Relaxed structures: Cu2SeTe

A uniaxial stress strained Cu2SeTe along [0001]. Positive strain is tensile. The atoms and the rest of the lattice relaxed, so that the only stress is the imposed one.

Cu2SeTe (P-6m2), -1.6% uniaxial strain along [0001], relaxed in PBEsol (VASP):
{"group": "P-6m2", "cell": {"a": 4.021, "c": 5.142}, "sites": [["Cu", "2h", "1/3", "2/3", 0.2429], ["Se", "1a", 0, 0, 0], ["Te", "1f", "2/3", "1/3", 0.5]]}

Cu2SeTe (P-6m2), -0.8% uniaxial strain along [0001], relaxed in PBEsol (VASP):
{"group": "P-6m2", "cell": {"a": 4.01, "c": 5.184}, "sites": [["Cu", "2h", "1/3", "2/3", 0.2422], ["Se", "1a", 0, 0, 0], ["Te", "1f", "2/3", "1/3", 0.5]]}

Cu2SeTe (P-6m2), +0.8% uniaxial strain along [0001], relaxed in PBEsol (VASP):
{"group": "P-6m2", "cell": {"a": 3.986, "c": 5.267}, "sites": [["Cu", "2h", "1/3", "2/3", 0.2406], ["Se", "1a", 0, 0, 0], ["Te", "1f", "2/3", "1/3", 0.5]]}

Cu2SeTe (P-6m2), +1.6% uniaxial strain along [0001], relaxed in PBEsol (VASP):
{"group": "P-6m2", "cell": {"a": 3.975, "c": 5.309}, "sites": [["Cu", "2h", "1/3", "2/3", 0.2397], ["Se", "1a", 0, 0, 0], ["Te", "1f", "2/3", "1/3", 0.5]]}

Cu2SeTe (P-6m2), +1.6% uniaxial strain along [0001], other dimensions held, relaxed in PBEsol (VASP):
{"group": "P-6m2", "cell": {"a": 3.998, "c": 5.309}, "sites": [["Cu", "2h", "1/3", "2/3", 0.2402], ["Se", "1a", 0, 0, 0], ["Te", "1f", "2/3", "1/3", 0.5]]}
